Sr2HfPbSe6 (P4mm)

This crystal was built from Sr2HfSnO6 (P4mm; itself made from Sr2ZrTiO6 by substitution) by replacing O by Se, then replacing Sn by Pb.

Method
r2SCAN: meta-GGA DFT (VASP), gave the structure
HSE06: hybrid DFT (VASP), at the r2SCAN geometry
PBEsol: plane-wave DFT (VASP), relaxed for itself

Computing times, on virtual CPUs of a shared Intel Xeon server
Method | k-points | One run
r2SCAN (VASP) | 6×6×3 | 3.5 min on 2 CPUs
PBEsol (VASP) | 6×6×3 | 3.5 min on 1 CPU
HSE06 (VASP) | 6×6×4 | 21 min on 16 CPUs
One run is the wall time to compute the 10-atom cell from scratch, at fixed geometry with those k-points, plus any analysis of its bands, orbitals and charges, which differs between methods. HSE06 (VASP) takes its exact exchange from every second k-point along each axis.

A machine-learned potential finds that this structure, once disturbed, distorts and gains at least 206 meV per atom. HSE06 tends to make a metal's bands too wide and its moments too large, so a GGA is often nearer to measurement. The density of states is a broadened average over interpolated bands, and can be 20% or more from the value at the Fermi level itself.

Structure
The crystal is tetragonal (P4mm). Its primitive cell in JSON:
{"lattice_angstrom": [[5.2992, 0.0, 0.0], [0.0, 5.2992, 0.0], [0.0, 0.0, 10.9819]], "species": ["Se", "Se", "Se", "Se", "Se", "Se", "Sr", "Sr", "Pb", "Hf"], "fractional": [[0.5, 0.0, 0.2094], [0.0, 0.5, 0.2094], [0.5, 0.0, 0.7579], [0.0, 0.5, 0.7579], [0.0, 0.0, 0.9824], [0.0, 0.0, 0.4571], [0.5, 0.5, 0.0368], [0.5, 0.5, 0.5863], [0.0, 0.0, 0.7022], [0.0, 0.0, 0.2127]]}

Properties
Property | r2SCAN | HSE06 | PBEsol
Formation energy (eV/atom) | −1.198 | n/a | −0.997
Volume per atom (Å³) | 30.84 | n/a | 29.86
Density of states at E_F (states/eV per atom) | 0.46 | 0.31 | 0.40

It has no band gap in r2SCAN, and the states at the Fermi level are mainly Se p. It has none in HSE06 either. The machine-learned potential SevenNet-0 has no result, as it relaxes the crystal to another structure.